Relaxed structures: InGaAl2O6

In InGaAl2O6, one In atom in 4 was replaced by Si or W. All runs used one cell of 40 atoms, in which the atoms and the lattice relaxed.

W substituting for In in InGaAl2O6 (R3), 1 in 4, spin-polarized, relaxed in PBE (VASP):
{"group": "R3", "cell": {"a": 10.141, "c": 13.488}, "sites": [["Al", "3a", 0, 0, 0.3528], ["Al", "3a", 0, 0, 0.8533], ["Al", "9b", 0.167, 0.3341, 0.1847], ["Al", "9b", 0.1671, 0.8315, 0.6825], ["Ga", "3a", 0, 0, 0.6423], ["Ga", "9b", 0.0041, 0.5013, 0.6424], ["In", "9b", 0.1673, 0.3352, 0.4648], ["O", "9b", 0.0046, 0.8202, 0.5888], ["O", "9b", 0.0046, 0.3203, 0.5896], ["O", "9b", 0.0086, 0.1959, 0.086], ["O", "9b", 0.0108, 0.7013, 0.0841], ["O", "9b", 0.0109, 0.8497, 0.254], ["O", "9b", 0.0279, 0.1587, 0.7519], ["O", "9b", 0.1729, 0.1534, 0.9216], ["O", "9b", 0.1763, 0.0342, 0.4179], ["W", "3a", 0, 0, 0.1468]]}
